Relaxed structures: SnSi5C6

In SnSi5C6, one C atom in 24 (site 6 of 6) was replaced by B, N or P. All runs used one cell of 48 atoms, in which the atoms and the lattice relaxed.

B substituting for C (site 6 of 6) in SnSi5C6 (P3m1), 1 in 24, relaxed in PBEsol:
{"group": "P3m1", "cell": {"a": 6.308, "c": 15.679}, "sites": [["B", "1a", 0, 0, 0.061], ["C", "1a", 0, 0, 0.699], ["C", "1b", "1/3", "2/3", 0.3798], ["C", "1b", "1/3", "2/3", 0.8584], ["C", "1c", "2/3", "1/3", 0.2178], ["C", "1c", "2/3", "1/3", 0.5391], ["C", "3d", 0.0007, 0.5003, 0.6986], ["C", "3d", 0.1664, 0.3329, 0.5391], ["C", "3d", 0.1682, 0.3364, 0.2196], ["C", "3d", 0.3335, 0.1668, 0.3783], ["C", "3d", 0.3352, 0.1676, 0.8563], ["C", "3d", 0.5007, 0.0015, 0.0597], ["Si", "1a", 0, 0, 0.1831], ["Si", "1a", 0, 0, 0.8195], ["Si", "1b", "1/3", "2/3", 0.5], ["Si", "1c", "2/3", "1/3", 0.3387], ["Si", "1c", "2/3", "1/3", 0.6595], ["Si", "3d", 0.1665, 0.3331, 0.6593], ["Si", "3d", 0.1676, 0.3351, 0.3397], ["Si", "3d", 0.3335, 0.1667, 0.4992], ["Si", "3d", 0.5, 0, 0.819], ["Si", "3d", 0.5, 0, 0.1786], ["Sn", "1b", "1/3", "2/3", 0.9994], ["Sn", "3d", 0.334, 0.167, 0.9957]]}

N substituting for C (site 6 of 6) in SnSi5C6 (P3m1), 1 in 24, spin-polarized, relaxed in PBEsol:
{"group": "P3m1", "cell": {"a": 6.296, "c": 15.598}, "sites": [["C", "1a", 0, 0, 0.6991], ["C", "1b", "1/3", "2/3", 0.3777], ["C", "1b", "1/3", "2/3", 0.8581], ["C", "1c", "2/3", "1/3", 0.2171], ["C", "1c", "2/3", "1/3", 0.5388], ["C", "3d", 0.0001, 0.5, 0.0592], ["C", "3d", 0.0003, 0.5002, 0.699], ["C", "3d", 0.1667, 0.3333, 0.5387], ["C", "3d", 0.1668, 0.3336, 0.2172], ["C", "3d", 0.3335, 0.1667, 0.3776], ["C", "3d", 0.3336, 0.1668, 0.8579], ["N", "1a", 0, 0, 0.0674], ["Si", "1a", 0, 0, 0.1817], ["Si", "1a", 0, 0, 0.8198], ["Si", "1b", "1/3", "2/3", 0.4994], ["Si", "1c", "2/3", "1/3", 0.3386], ["Si", "1c", "2/3", "1/3", 0.6599], ["Si", "3d", 0.0002, 0.5001, 0.8196], ["Si", "3d", 0.1665, 0.333, 0.6598], ["Si", "3d", 0.1667, 0.3334, 0.3388], ["Si", "3d", 0.3336, 0.1668, 0.4994], ["Si", "3d", 0.5, 0.0001, 0.1779], ["Sn", "1b", "1/3", "2/3", 0.9976], ["Sn", "3d", 0.3315, 0.1658, 0.998]]}

P substituting for C (site 6 of 6) in SnSi5C6 (P3m1), 1 in 24, spin-polarized, relaxed in PBEsol:
{"group": "P3m1", "cell": {"a": 6.344, "c": 15.766}, "sites": [["C", "1a", 0, 0, 0.6974], ["C", "1b", "1/3", "2/3", 0.3818], ["C", "1b", "1/3", "2/3", 0.8572], ["C", "1c", "2/3", "1/3", 0.2179], ["C", "1c", "2/3", "1/3", 0.5392], ["C", "3d", 0.0007, 0.5003, 0.0597], ["C", "3d", 0.0009, 0.5005, 0.6971], ["C", "3d", 0.1663, 0.3327, 0.5388], ["C", "3d", 0.1702, 0.3403, 0.2219], ["C", "3d", 0.3339, 0.1669, 0.8529], ["C", "3d", 0.3346, 0.1673, 0.3791], ["P", "1a", 0, 0, 0.0672], ["Si", "1a", 0, 0, 0.2041], ["Si", "1a", 0, 0, 0.8168], ["Si", "1b", "1/3", "2/3", 0.5013], ["Si", "1c", "2/3", "1/3", 0.3393], ["Si", "1c", "2/3", "1/3", 0.659], ["Si", "3d", 0.0023, 0.5012, 0.8163], ["Si", "3d", 0.1664, 0.3329, 0.6585], ["Si", "3d", 0.1683, 0.3367, 0.3424], ["Si", "3d", 0.334, 0.167, 0.4999], ["Si", "3d", 0.5004, 0.0008, 0.1782], ["Sn", "1b", "1/3", "2/3", 0.9994], ["Sn", "3d", 0.3563, 0.1782, 0.9901]]}
